Monoclinic NbCdSi from first principles

This crystal was derived from NbSnSi (C2; itself made from VSi2 by substitution) by replacing Sn by Cd.

VASP relaxed the cell in PBE, with PBE PAW potentials (Si, Nb_sv, Cd), a 500 eV cutoff, Gaussian smearing of 0.1 eV. A copy was also relaxed with the machine-learned potential PET-OMat-S.

Computing times, on virtual CPUs of a shared server
Method | k-points | One run
PBE (VASP) | 7×7×4 | 3 min on 2 CPUs
PET-OMat-S | n/a | under 1 s on 1 CPU
One run is the wall time to compute the 9-atom cell from scratch, at fixed geometry with those k-points, plus any analysis of its bands, orbitals and charges, which differs between methods.

A machine-learned potential finds that this structure, once disturbed, distorts and gains at least 48 meV per atom. The density of states is a broadened average over interpolated bands, and can be 20% or more from the value at the Fermi level itself.

data_NbCdSi
_symmetry_space_group_name_H-M 'C2'
_symmetry_Int_Tables_number 5
_cell_length_a 5.065
_cell_length_b 10.139
_cell_length_c 6.751
_cell_angle_alpha 90
_cell_angle_beta 95.51
_cell_angle_gamma 90
loop_
_atom_site_label
_atom_site_fract_x
_atom_site_fract_y
_atom_site_fract_z
Si1 0 0.1385 0
Si2 0.2801 0.1256 0.3154
Nb1 0.2177 0.1969 0.6728
Nb2 0 0.5464 0
Cd1 0 0.858 0
Cd2 0.235 0.4061 0.3696

Method | Formation energy (eV/atom) | Volume per atom (Å³) | Density of states at E_F (states/eV per atom)
PBE | 0.086 | 19.17 | 0.66
PET-OMat-S | 0.081 | 18.65 | n/a

It has no band gap in PBE, and the states at the Fermi level are mainly Nb d.

At 0 K, PET-OMat-S finds it unstable against strain. In PBE it is unstable against its elements.